Relaxed structures: InGaN2

One point defect at a time was put into strained InGaN2: Ga vacancy (site 2 of 2); In vacancy (site 1 of 2). The perfect cell has 32 atoms. Its lattice was held, and the atoms relaxed.

InGaN2 (P3m1), under +2.4% of biaxial strain in the (0001) plane (on the ordered crystal's own axes), relaxed in PBEsol (VASP):
{"group": "P3m1", "cell": {"a": 3.435, "c": 10.839}, "sites": [["Ga", "1a", 0, 0, 0.2612], ["Ga", "1b", "1/3", "2/3", 0.4916], ["In", "1a", 0, 0, 0.7392], ["In", "1b", "1/3", "2/3", 0.0089], ["N", "1a", 0, 0, 0.4409], ["N", "1a", 0, 0, 0.9381], ["N", "1b", "1/3", "2/3", 0.2102], ["N", "1b", "1/3", "2/3", 0.6699]]}

A neutral Ga vacancy (site 2 of 2) in InGaN2 (P3m1), under +2.4% of biaxial strain in the (0001) plane (on the ordered crystal's own axes), 32-atom cell, spin-polarized, relaxed in PBEsol (VASP):
{"group": "P3m1", "cell": {"a": 6.869, "c": 10.839}, "sites": [["Ga", "1c", "2/3", "1/3", 0.2594], ["Ga", "3d", 0.1675, 0.3351, 0.2608], ["Ga", "3d", 0.501, 0.0021, 0.4925], ["In", "1a", 0, 0, 0.0088], ["In", "1c", "2/3", "1/3", 0.7406], ["In", "3d", 0.1693, 0.3385, 0.7383], ["In", "3d", 0.5005, 0.0009, 0.0085], ["N", "1a", 0, 0, 0.2123], ["N", "1a", 0, 0, 0.6946], ["N", "1c", "2/3", "1/3", 0.4404], ["N", "1c", "2/3", "1/3", 0.9375], ["N", "3d", 0.1671, 0.3342, 0.9383], ["N", "3d", 0.1916, 0.3831, 0.4354], ["N", "3d", 0.5012, 0.0025, 0.6703], ["N", "3d", 0.5014, 0.0028, 0.2075]]}

A neutral In vacancy (site 1 of 2) in InGaN2 (P3m1), under +2.4% of biaxial strain in the (0001) plane (on the ordered crystal's own axes), 32-atom cell, spin-polarized, relaxed in PBEsol (VASP):
{"group": "P3m1", "cell": {"a": 6.869, "c": 10.839}, "sites": [["Ga", "1a", 0, 0, 0.4896], ["Ga", "1c", "2/3", "1/3", 0.2618], ["Ga", "3d", 0.1673, 0.3346, 0.2598], ["Ga", "3d", 0.5003, 0.0006, 0.4909], ["In", "1c", "2/3", "1/3", 0.7382], ["In", "3d", 0.1663, 0.3326, 0.7395], ["In", "3d", 0.5021, 0.0043, 0.0106], ["N", "1a", 0, 0, 0.2287], ["N", "1a", 0, 0, 0.6685], ["N", "1c", "2/3", "1/3", 0.4407], ["N", "1c", "2/3", "1/3", 0.937], ["N", "3d", 0.1672, 0.3344, 0.4407], ["N", "3d", 0.1774, 0.3549, 0.9347], ["N", "3d", 0.5001, 0.0001, 0.6684], ["N", "3d", 0.5002, 0.0004, 0.211]]}
